Ni5In4Sn3 (I4mm)

The starting structure is that of Ir5Sn7 (I4mm), with Ir replaced by Ni, and the Sn on one of its sites replaced by In.

VASP relaxed the atoms and the lattice in PBE, with PBE PAW potentials (Ni_pv, In_d, Sn_d), a 520 eV cutoff, Gaussian smearing of 0.1 eV and 5×5×5 k-points along the computed cell's own vectors. The spins are collinear and spin–orbit coupling is left out, so no moment has an orbital part. An atom's moment is the part within a sphere round it, so the atoms' moments needn't add up to the cell's.

Computing times, on virtual CPUs of a shared server
Method | k-points | Work | Runs | Total CPU time
PBE (VASP) | 5×5×5 | 1 cell of 12 atoms, relaxed | 5 | 4.4 h
A total includes any relaxation, mostly from another method's geometry, and further runs for band edges, spin states, other properties or references, whose cells and meshes can differ.

The PBE formation energy is against the pure elements, each relaxed by the same method, and has no fitted corrections. In a test on known compounds, such values lay typically 0.05 eV per atom from measured enthalpies, and over 0.18 in one case of ten. It doesn't show whether the crystal is stable against other compounds.

Property | Method and value
Net spin moment of the 12-atom cell | PBE gives 0.00 μB
Formation energy | PBE gives −0.177 eV/atom
Volume | PBE gives 18.34 Å³ per atom

In PBE the state given has no atom with a moment of 0.1 μB or more, and no gap or one of under 0.1 eV. Its spins started with sizes of 1.5 μB on Ni. The crystal was first relaxed from a start with parallel spins, and two other patterns of signs were then tried at that geometry. Both ended with much the same moments as the first. An order that wasn't tried may lie lower. The relaxation kept the symmetry of the atoms and their starting spins. Any distortions of under 0.02 Å were then averaged out.

The crystal is tetragonal (I4mm). Its 12-atom cell in POSCAR format:
Ni5In4Sn3
1.0
-4.2146 4.2146 3.097
4.2146 -4.2146 3.097
4.2146 4.2146 -3.097
Ni In Sn
5 4 3
Direct
0.1841 0.9534 0.7692
0.9534 0.1841 0.7692
0.4149 0.1841 0.2308
0.1841 0.4149 0.2308
0.4762 0.4762 0
0.7267 0.7267 0.4314
0.7267 0.2953 0
0.2953 0.7267 0
0.2953 0.2953 0.5686
0.9188 0.4188 0.5
0.8917 0.8917 0
0.4188 0.9188 0.5

Spin moments in μB, in the same order of atoms:
PBE: 0.00 0.00 0.00 0.00 0.00 0.00 0.00 0.00 0.00 0.00 0.00 0.00